BaCaZnBiAs (Cmc21)

BaCaZnBiAs was modelled from BaCaZnBi2 (Cmc21) by replacing 50% of the Bi by As in an ordered pattern.

We optimised the atoms and lattice with plane-wave r2SCAN in our DFT code, keeping the symmetry. We then ran the hybrid HSE06 (VASP) on the result. For comparison we relaxed it with PBEsol (our DFT code) and the machine-learned potential MACE-MPA-0+D3(BJ).

Computing times, on virtual CPUs of a shared Intel Xeon server
Method | k-points | One run
r2SCAN (our DFT code) | 5×3×5 | 3.5 min on 1 CPU
PBEsol (our DFT code) | 5×3×5 | 2.1 min on 1 CPU
LAK (VASP) | 5×3×5 | not given
mBEEF (VASP) | 5×3×5 | not given
HSE06 (VASP) | 3×2×3 | not given
HISS (our DFT code) | 4×2×4 | 3.6 min on 2 CPUs
MACE-MPA-0+D3(BJ) | n/a | 2.5 s on 1 CPU
One run is the wall time to compute the 10-atom cell from scratch, at fixed geometry with those k-points, plus any analysis of its bands, orbitals and charges, which differs between methods. Semilocal runs correct the energies, forces and stresses of HISS (our DFT code) for a coarse k-mesh, and a single run's time leaves them out.

Spin-orbit coupling is left out of the properties listed below, though the crystal holds Bi.

data_BaCaZnBiAs
_symmetry_space_group_name_H-M 'Cmc21'
_symmetry_Int_Tables_number 36
_cell_length_a 4.541
_cell_length_b 17.007
_cell_length_c 7.802
_cell_angle_alpha 90
_cell_angle_beta 90
_cell_angle_gamma 90
loop_
_atom_site_label
_atom_site_fract_x
_atom_site_fract_y
_atom_site_fract_z
Ca1 0 0.0223 0.6899
Zn1 0 0.5847 0.3481
Ba1 0 0.2275 0.0659
As1 0 0.1477 0.4375
Bi1 0 0.4251 0.4687

Property | r2SCAN | HSE06 | PBEsol | MACE-MPA-0+D3(BJ)
Band gap (eV) | 0.29 | 0.55 | 0.00 | n/a
Formation energy (eV/atom) | −1.013 | n/a | −0.856 | −0.829
Volume per atom (Å³) | 30.12 | n/a | 28.97 | 29.12
Bulk modulus (GPa) | n/a | n/a | n/a | 39

The r2SCAN gap is so narrow that the bands may be crossed or inverted.

At 0 K, r2SCAN finds no imaginary vibration at the zone centre.